Relaxed structures: FePd3

The amount of Ni in FePd3 was varied, by putting it in place of one Fe atom in cells of 32 and 16 atoms. In each cell the atoms and the lattice relaxed.

Ni substituting for Fe in FePd3 (Pm-3m), 12.5% Ni, spin-polarized, relaxed in PBEsol:
{"group": "Pm-3m", "cell": {"a": 7.643}, "sites": [["Fe", "1b", 0.5, 0.5, 0.5], ["Fe", "3c", 0, 0.5, 0.5], ["Fe", "3d", 0, 0, 0.5], ["Ni", "1a", 0, 0, 0], ["Pd", "12i", 0, 0.2502, 0.2502], ["Pd", "12j", 0.25, 0.25, 0.5]]}

Ni substituting for Fe in FePd3 (Pm-3m), 12.5% Ni, spin-polarized, relaxed in r2SCAN:
{"group": "Pm-3m", "cell": {"a": 7.711}, "sites": [["Fe", "1b", 0.5, 0.5, 0.5], ["Fe", "3c", 0, 0.5, 0.5], ["Fe", "3d", 0, 0, 0.5], ["Ni", "1a", 0, 0, 0], ["Pd", "12i", 0, 0.2503, 0.2503], ["Pd", "12j", 0.2501, 0.2501, 0.5]]}

Ni substituting for Fe in FePd3 (Pm-3m), 12.5% Ni, spin-polarized, relaxed in HSE06:
{"group": "Pm-3m", "cell": {"a": 7.732}, "sites": [["Fe", "1b", 0.5, 0.5, 0.5], ["Fe", "3c", 0, 0.5, 0.5], ["Fe", "3d", 0, 0, 0.5], ["Ni", "1a", 0, 0, 0], ["Pd", "12i", 0, 0.2505, 0.2505], ["Pd", "12j", 0.2502, 0.2502, 0.5]]}

Ni substituting for Fe in FePd3 (Pm-3m), 12.5% Ni, spin-polarized, relaxed in HISS (doubtful: the cells may be in different spin or electronic states, so their differences needn't come from the stated change):
{"group": "Pm-3m", "cell": {"a": 7.752}, "sites": [["Fe", "1b", 0.5, 0.5, 0.5], ["Fe", "3c", 0, 0.5, 0.5], ["Fe", "3d", 0, 0, 0.5], ["Ni", "1a", 0, 0, 0], ["Pd", "12i", 0, 0.2489, 0.2489], ["Pd", "12j", 0.25, 0.25, 0.5]]}

Ni substituting for Fe in FePd3 (Pm-3m), 25% Ni, spin-polarized, relaxed in PBEsol:
{"group": "Im-3m", "cell": {"a": 7.632}, "sites": [["Fe", "6b", 0, 0, 0.5], ["Ni", "2a", 0, 0, 0], ["Pd", "24h", 0, 0.2501, 0.2501]]}

Ni substituting for Fe in FePd3 (Pm-3m), 25% Ni, spin-polarized, relaxed in r2SCAN:
{"group": "Im-3m", "cell": {"a": 7.704}, "sites": [["Fe", "6b", 0, 0, 0.5], ["Ni", "2a", 0, 0, 0], ["Pd", "24h", 0, 0.2502, 0.2502]]}

Ni substituting for Fe in FePd3 (Pm-3m), 25% Ni, spin-polarized, relaxed in HSE06:
{"group": "Im-3m", "cell": {"a": 7.725}, "sites": [["Fe", "6b", 0, 0, 0.5], ["Ni", "2a", 0, 0, 0], ["Pd", "24h", 0, 0.2502, 0.2502]]}

Ni substituting for Fe in FePd3 (Pm-3m), 25% Ni, spin-polarized, relaxed in HISS (doubtful: the cells may be in different spin or electronic states, so their differences needn't come from the stated change):
{"group": "Im-3m", "cell": {"a": 7.767}, "sites": [["Fe", "6b", 0, 0, 0.5], ["Ni", "2a", 0, 0, 0], ["Pd", "24h", 0, 0.2486, 0.2486]]}
